Tetragonal TaVPd from first principles

This crystal was derived from Ta2Pd (P4/nmm) by making a 1 + 1 superlattice of Ta and V (100) planes.

VASP relaxed the cell in r2SCAN, with PBE PAW potentials (V_sv, Pd, Ta_pv), a 500 eV cutoff, Gaussian smearing of 0.1 eV. That geometry also served for LDA (GPAW). A copy was also relaxed with PBEsol (VASP) and the machine-learned potential PET-OMat-S.

Computing times, on virtual CPUs of a shared Intel Xeon server
Method | k-points | One run
r2SCAN (VASP) | 12×12×4 | not given
PBEsol (VASP) | 12×12×4 | not given
LDA (GPAW) | 12×12×4 | 3.5 min on 2 CPUs
revTPSS (VASP) | 12×12×4 | not given
TASK (VASP) | 12×12×4 | not given
PET-OMat-S | n/a | under 1 s on 1 CPU
One run is the wall time to compute the 6-atom cell from scratch, at fixed geometry with those k-points, plus any analysis of its bands, orbitals and charges, which differs between methods.

Optical values are for the mean permittivity over polarisations, from direct transitions, broadened by 0.1 eV or more, and lack excitons, local fields and phonons. They have a k-mesh of their own (20×20×6), which can leave them a few per cent off. Free electrons have Gaussian fillings of 0.2 eV here, and an assumed damping of 0.1 eV. In tests on known metals, the reflectance of orange or red light was typically 5 points off, but up to 30 in coloured ones such as copper and gold. In tests on known crystals, the index and extinction at 193 nm were typically 0.1 off, and at times 0.6. The density of states is a broadened average over interpolated bands, and can be 20% or more from the value at the Fermi level itself.

The crystal is tetragonal, P4mm (No. 99), with a = 3.169 Å, c = 9.234 Å. Its sites are Pd 1a (0, 0, 0.414), 1b (1/2, 1/2, 0.600); V 1a (0, 0, 0.080), 1a (0, 0, 0.739); Ta 1b (1/2, 1/2, 0.915), 1b (1/2, 1/2, 0.251).

Formation energy (eV/atom): r2SCAN gives −0.213, PBEsol gives −0.203, PET-OMat-S gives −0.196
Volume per atom (Å³): r2SCAN gives 15.45, PBEsol gives 15.09, PET-OMat-S gives 15.68
Reflectance at 589 nm (%): r2SCAN gives 57.6, PBEsol gives 58.7, LDA gives 56.3
Refractive index at 589 nm: r2SCAN gives 3.42, PBEsol gives 3.55, LDA gives 3.40
Extinction coefficient at 193 nm: r2SCAN gives 2.49, PBEsol gives 2.57, LDA gives 2.26
Bulk modulus (GPa): PET-OMat-S gives 180
Density of states within 0.4 eV of E_F (states/eV per atom): r2SCAN gives 0.89, PBEsol gives 0.93, LDA gives 0.96

It has no band gap in r2SCAN, and the states at the Fermi level are mainly V d and Ta d.

At 0 K, PET-OMat-S finds no imaginary vibration in a supercell of 24 atoms.